Relaxed structures: Al3BiTe2

Superlattices of Al3BiTe2 and Al3SbTe2 were built with (001) interfaces. Each has n planes of Bi and then n of Sb, and n was varied. Indices refer to the conventional cell of the ordered crystal (I4/mmm). Each stands free: its atoms and lattice relaxed, so the two kinds of layer share one in-plane lattice. The two pure crystals are given unstrained, in the same structure.

Al6BiSbTe4 (P4/mmm), 1 + 1 superlattice, relaxed in PBEsol (GPAW):
{"group": "P4/mmm", "cell": {"a": 4.08, "c": 17.407}, "sites": [["Al", "1b", 0, 0, 0.5], ["Al", "1c", 0.5, 0.5, 0], ["Al", "2g", 0, 0, 0.161], ["Al", "2h", 0.5, 0.5, 0.3338], ["Bi", "1d", 0.5, 0.5, 0.5], ["Sb", "1a", 0, 0, 0], ["Te", "2g", 0, 0, 0.3291], ["Te", "2h", 0.5, 0.5, 0.1687]]}

Al6BiSbTe4 (P4/nmm), 2 + 2 superlattice, relaxed in PBEsol (GPAW):
{"group": "P4/nmm", "origin": 2, "cell": {"a": 4.08, "c": 34.813}, "sites": [["Al", "2c", 0.25, 0.25, 0.0441], ["Al", "2c", 0.25, 0.25, 0.2047], ["Al", "2c", 0.25, 0.25, 0.3733], ["Al", "2c", 0.25, 0.25, 0.5421], ["Al", "2c", 0.25, 0.25, 0.7087], ["Al", "2c", 0.25, 0.25, 0.8761], ["Bi", "2c", 0.25, 0.25, 0.6254], ["Sb", "2c", 0.25, 0.25, 0.1244], ["Te", "2c", 0.25, 0.25, 0.2888], ["Te", "2c", 0.25, 0.25, 0.4595], ["Te", "2c", 0.25, 0.25, 0.7914], ["Te", "2c", 0.25, 0.25, 0.9602]]}

Al3SbTe2 (I4/mmm), relaxed in PBEsol (GPAW):
{"group": "I4/mmm", "cell": {"a": 4.059, "c": 17.27}, "sites": [["Al", "2b", 0, 0, 0.5], ["Al", "4e", 0, 0, 0.1623], ["Sb", "2a", 0, 0, 0], ["Te", "4e", 0, 0, 0.3304]]}
